Relaxed structures: Sc3RhAl3Si2

Films of Sc3RhAl3Si2 with (10-10) faces were cut to different thicknesses. Each has the bulk's composition, and bare surfaces. Indices refer to the conventional cell of the ordered crystal (P-62m). The in-plane lattice was held at the bulk's, and all atoms relaxed.

Sc3RhAl3Si2 (P-62m), relaxed in PBEsol:
{"group": "P-62m", "cell": {"a": 6.568, "c": 4.017}, "sites": [["Al", "3g", 0, 0.2407, 0.5], ["Rh", "1a", 0, 0, 0], ["Sc", "3f", 0, 0.5812, 0], ["Si", "2d", "1/3", "2/3", 0.5]]}

Sc3RhAl3Si2 (P-62m), relaxed in r2SCAN+rVV10:
{"group": "P-62m", "cell": {"a": 6.579, "c": 4.049}, "sites": [["Al", "3g", 0, 0.2399, 0.5], ["Rh", "1a", 0, 0, 0], ["Sc", "3f", 0, 0.5808, 0], ["Si", "2d", "1/3", "2/3", 0.5]]}

The (10-10) surface of Sc3RhAl3Si2 (P-62m), 5.7 Å film, relaxed in r2SCAN:
9
Lattice="6.5913 0 0 0 4.0568 0 0 0 17.7643" pbc="T T F"
Sc 1.832 0 6.624
Si 0.05 2.028 6.889
Al 4.164 2.028 7.542
Rh 3.247 0 8.882
Sc 6.073 0 8.882
Al 1.658 2.028 8.882
Al 4.164 2.028 10.223
Si 0.05 2.028 10.876
Sc 1.832 0 11.14

The (10-10) surface of Sc3RhAl3Si2 (P-62m), 5.7 Å film, relaxed in PBEsol:
9
Lattice="6.5681 0 0 0 4.0171 0 0 0 17.7643" pbc="T T F"
Sc 1.836 0 6.631
Si 0.053 2.009 6.896
Al 4.145 2.009 7.533
Rh 3.236 0 8.882
Sc 6.045 0 8.882
Al 1.641 2.009 8.882
Al 4.145 2.009 10.231
Si 0.053 2.009 10.868
Sc 1.836 0 11.133

The (10-10) surface of Sc3RhAl3Si2 (P-62m), 5.7 Å film, relaxed in r2SCAN+rVV10:
9
Lattice="6.5786 0 0 0 4.049 0 0 0 17.7643" pbc="T T F"
Sc 1.834 0 6.622
Si 0.048 2.025 6.89
Al 4.154 2.025 7.539
Rh 3.238 0 8.882
Sc 6.061 0 8.882
Al 1.654 2.025 8.882
Al 4.154 2.025 10.225
Si 0.048 2.025 10.874
Sc 1.834 0 11.143

The (10-10) surface of Sc3RhAl3Si2 (P-62m), 11.4 Å film, relaxed in r2SCAN:
18
Lattice="6.5913 0 0 0 4.0568 0 0 0 23.4527" pbc="T T F"
Sc 1.877 0 6.626
Si 0.061 2.028 6.923
Al 4.121 2.028 7.479
Sc 6.059 0 8.798
Rh 3.28 0 8.925
Al 1.699 2.028 8.858
Al 4.08 2.028 10.222
Si 6.587 2.028 10.781
Sc 1.898 0 11.285
Sc 5.194 0 12.168
Si 3.292 2.028 12.671
Al 0.784 2.028 13.231
Rh 6.576 0 14.528
Al 4.994 2.028 14.595
Sc 2.763 0 14.655
Al 0.825 2.028 15.974
Si 3.356 2.028 16.53
Sc 5.172 0 16.827

The (10-10) surface of Sc3RhAl3Si2 (P-62m), 11.4 Å film, relaxed in PBEsol:
18
Lattice="6.5681 0 0 0 4.0171 0 0 0 23.4527" pbc="T T F"
Sc 1.87 0 6.649
Si 0.064 2.009 6.943
Al 4.11 2.009 7.484
Sc 6.037 0 8.819
Rh 3.268 0 8.926
Al 1.684 2.009 8.876
Al 4.069 2.009 10.232
Si 6.563 2.009 10.785
Sc 1.892 0 11.285
Sc 5.176 0 12.168
Si 3.279 2.009 12.667
Al 0.785 2.009 13.22
Rh 6.552 0 14.526
Sc 2.753 0 14.634
Al 4.968 2.009 14.577
Al 0.826 2.009 15.969
Si 3.348 2.009 16.51
Sc 5.154 0 16.804

The (10-10) surface of Sc3RhAl3Si2 (P-62m), 11.4 Å film, relaxed in r2SCAN+rVV10:
18
Lattice="6.5786 0 0 0 4.049 0 0 0 23.4527" pbc="T T F"
Sc 1.877 0 6.628
Si 0.06 2.025 6.927
Al 4.114 2.025 7.482
Sc 6.048 0 8.804
Rh 3.273 0 8.932
Al 1.694 2.025 8.863
Al 4.071 2.025 10.225
Si 6.574 2.025 10.782
Sc 1.892 0 11.288
Sc 5.181 0 12.165
Si 3.285 2.025 12.671
Al 0.782 2.025 13.228
Rh 6.563 0 14.521
Sc 2.759 0 14.649
Al 4.984 2.025 14.59
Al 0.825 2.025 15.97
Si 3.349 2.025 16.526
Sc 5.166 0 16.824

The (10-10) surface of Sc3RhAl3Si2 (P-62m), 17.1 Å film, relaxed in r2SCAN:
27
Lattice="6.5913 0 0 0 4.0568 0 0 0 29.1411" pbc="T T F"
Sc 1.899 0 6.612
Si 0.073 2.028 6.907
Al 4.126 2.028 7.454
Sc 6.062 0 8.78
Al 1.705 2.028 8.845
Rh 3.29 0 8.925
Al 4.089 2.028 10.195
Si 6.588 2.028 10.763
Sc 1.907 0 11.255
Sc 5.189 0 12.15
Si 3.284 2.028 12.666
Al 0.769 2.028 13.195
Sc 2.754 0 14.571
Rh 6.568 0 14.571
Al 4.995 2.028 14.571
Al 0.769 2.028 15.946
Si 3.284 2.028 16.475
Sc 5.189 0 16.991
Sc 1.907 0 17.886
Si 6.588 2.028 18.378
Al 4.089 2.028 18.946
Rh 3.29 0 20.216
Al 1.705 2.028 20.296
Sc 6.062 0 20.361
Al 4.126 2.028 21.688
Si 0.073 2.028 22.234
Sc 1.899 0 22.529

The (10-10) surface of Sc3RhAl3Si2 (P-62m), 17.1 Å film, relaxed in PBEsol:
27
Lattice="6.5681 0 0 0 4.0171 0 0 0 29.1411" pbc="T T F"
Sc 1.89 0 6.646
Si 0.075 2.009 6.937
Al 4.115 2.009 7.471
Sc 6.04 0 8.813
Rh 3.275 0 8.934
Al 1.69 2.009 8.874
Al 4.077 2.009 10.22
Si 6.564 2.009 10.777
Sc 1.902 0 11.27
Sc 5.173 0 12.166
Si 3.274 2.009 12.671
Al 0.771 2.009 13.195
Sc 2.742 0 14.571
Rh 6.548 0 14.571
Al 4.972 2.009 14.571
Al 0.771 2.009 15.946
Si 3.274 2.009 16.47
Sc 5.173 0 16.976
Sc 1.902 0 17.871
Si 6.564 2.009 18.364
Al 4.077 2.009 18.921
Rh 3.275 0 20.207
Sc 6.04 0 20.328
Al 1.69 2.009 20.268
Al 4.115 2.009 21.67
Si 0.075 2.009 22.204
Sc 1.89 0 22.495

The (10-10) surface of Sc3RhAl3Si2 (P-62m), 17.1 Å film, relaxed in r2SCAN+rVV10:
27
Lattice="6.5786 0 0 0 4.049 0 0 0 29.1411" pbc="T T F"
Sc 1.899 0 6.62
Si 0.072 2.025 6.917
Al 4.119 2.025 7.463
Sc 6.052 0 8.792
Rh 3.282 0 8.936
Al 1.701 2.025 8.855
Al 4.081 2.025 10.205
Si 6.575 2.025 10.769
Sc 1.902 0 11.264
Sc 5.177 0 12.153
Si 3.278 2.025 12.67
Al 0.768 2.025 13.197
Sc 2.75 0 14.571
Rh 6.556 0 14.571
Al 4.984 2.025 14.571
Al 0.768 2.025 15.944
Si 3.278 2.025 16.471
Sc 5.177 0 16.988
Sc 1.902 0 17.877
Si 6.575 2.025 18.372
Al 4.081 2.025 18.936
Rh 3.282 0 20.205
Sc 6.052 0 20.349
Al 1.701 2.025 20.286
Al 4.119 2.025 21.678
Si 0.072 2.025 22.224
Sc 1.899 0 22.521

The (10-10) surface of Sc3RhAl3Si2 (P-62m), 22.8 Å film, relaxed in r2SCAN:
36
Lattice="6.5913 0 0 0 4.0568 0 0 0 34.8295" pbc="T T F"
Sc 1.903 0 6.607
Si 0.076 2.028 6.903
Al 4.13 2.028 7.445
Sc 6.065 0 8.771
Al 1.711 2.028 8.838
Rh 3.295 0 8.916
Al 4.094 2.028 10.187
Si 0.002 2.028 10.756
Sc 1.912 0 11.243
Sc 5.194 0 12.142
Si 3.29 2.028 12.657
Al 0.777 2.028 13.183
Sc 2.755 0 14.562
Rh 6.577 0 14.568
Al 4.998 2.028 14.56
Al 0.774 2.028 15.928
Si 3.281 2.028 16.463
Sc 5.192 0 16.961
Sc 1.897 0 17.868
Si 6.577 2.028 18.367
Al 4.07 2.028 18.902
Rh 3.281 0 20.261
Sc 6.051 0 20.267
Al 1.702 2.028 20.27
Al 4.072 2.028 21.647
Si 6.586 2.028 22.172
Sc 1.898 0 22.687
Sc 5.208 0 23.587
Si 3.298 2.028 24.073
Al 0.799 2.028 24.642
Rh 0 0 25.914
Al 5.007 2.028 25.991
Sc 2.769 0 26.058
Al 0.834 2.028 27.384
Si 3.372 2.028 27.927
Sc 5.198 0 28.222

The (10-10) surface of Sc3RhAl3Si2 (P-62m), 22.8 Å film, relaxed in PBEsol:
36
Lattice="6.5681 0 0 0 4.0171 0 0 0 34.8295" pbc="T T F"
Sc 1.89 0 6.651
Si 0.076 2.009 6.943
Al 4.118 2.009 7.474
Sc 6.042 0 8.816
Rh 3.279 0 8.934
Al 1.694 2.009 8.877
Al 4.082 2.009 10.222
Si 0 2.009 10.781
Sc 1.906 0 11.268
Sc 5.178 0 12.169
Si 3.279 2.009 12.672
Al 0.778 2.009 13.195
Sc 2.744 0 14.572
Rh 6.556 0 14.577
Al 4.976 2.009 14.57
Al 0.777 2.009 15.939
Si 3.272 2.009 16.466
Sc 5.179 0 16.96
Sc 1.895 0 17.869
Si 6.556 2.009 18.364
Al 4.061 2.009 18.89
Rh 3.272 0 20.252
Sc 6.028 0 20.258
Al 1.692 2.009 20.26
Al 4.062 2.009 21.635
Si 6.563 2.009 22.157
Sc 1.893 0 22.66
Sc 5.19 0 23.561
Si 3.284 2.009 24.049
Al 0.798 2.009 24.607
Rh 6.564 0 25.895
Sc 2.758 0 26.013
Al 4.978 2.009 25.953
Al 0.834 2.009 27.356
Si 3.36 2.009 27.887
Sc 5.174 0 28.179

The (10-10) surface of Sc3RhAl3Si2 (P-62m), 22.8 Å film, relaxed in r2SCAN+rVV10:
36
Lattice="6.5786 0 0 0 4.049 0 0 0 34.8295" pbc="T T F"
Sc 1.902 0 6.62
Si 0.075 2.025 6.918
Al 4.123 2.025 7.46
Sc 6.055 0 8.789
Rh 3.288 0 8.932
Al 1.707 2.025 8.853
Al 4.086 2.025 10.202
Si 0.001 2.025 10.768
Sc 1.907 0 11.257
Sc 5.182 0 12.152
Si 3.283 2.025 12.666
Al 0.775 2.025 13.19
Sc 2.751 0 14.567
Rh 6.564 0 14.573
Al 4.987 2.025 14.565
Al 0.773 2.025 15.931
Si 3.275 2.025 16.465
Sc 5.182 0 16.963
Sc 1.893 0 17.867
Si 6.564 2.025 18.365
Al 4.062 2.025 18.899
Rh 3.275 0 20.257
Sc 6.04 0 20.262
Al 1.698 2.025 20.265
Al 4.064 2.025 21.639
Si 6.573 2.025 22.163
Sc 1.893 0 22.678
Sc 5.197 0 23.573
Si 3.291 2.025 24.061
Al 0.797 2.025 24.628
Rh 6.577 0 25.897
Sc 2.766 0 26.04
Al 4.996 2.025 25.976
Al 0.834 2.025 27.37
Si 3.365 2.025 27.912
Sc 5.191 0 28.21
